Relaxed structures: RbI

In RbI, every I atom was replaced by Cl or Br. Each began in the structure of RbI, and the atoms and the lattice relaxed within its symmetry.

RbCl (Fm-3m), relaxed in MS2 (VASP):
{"group": "Fm-3m", "cell": {"a": 6.628}, "sites": [["Cl", "4b", 0, 0, 0.5], ["Rb", "4a", 0, 0, 0]]}

RbBr (Fm-3m), relaxed in MS2 (VASP):
{"group": "Fm-3m", "cell": {"a": 6.94}, "sites": [["Br", "4b", 0, 0, 0.5], ["Rb", "4a", 0, 0, 0]]}

RbBr (Fm-3m), held on the lattice of RbI, relaxed in r2SCAN (VASP):
{"group": "Fm-3m", "cell": {"a": 7.404}, "sites": [["Br", "4b", 0, 0, 0.5], ["Rb", "4a", 0, 0, 0]]}

RbBr (Fm-3m), held on the lattice of RbI, relaxed in MS2 (VASP):
{"group": "Fm-3m", "cell": {"a": 7.415}, "sites": [["Br", "4b", 0, 0, 0.5], ["Rb", "4a", 0, 0, 0]]}
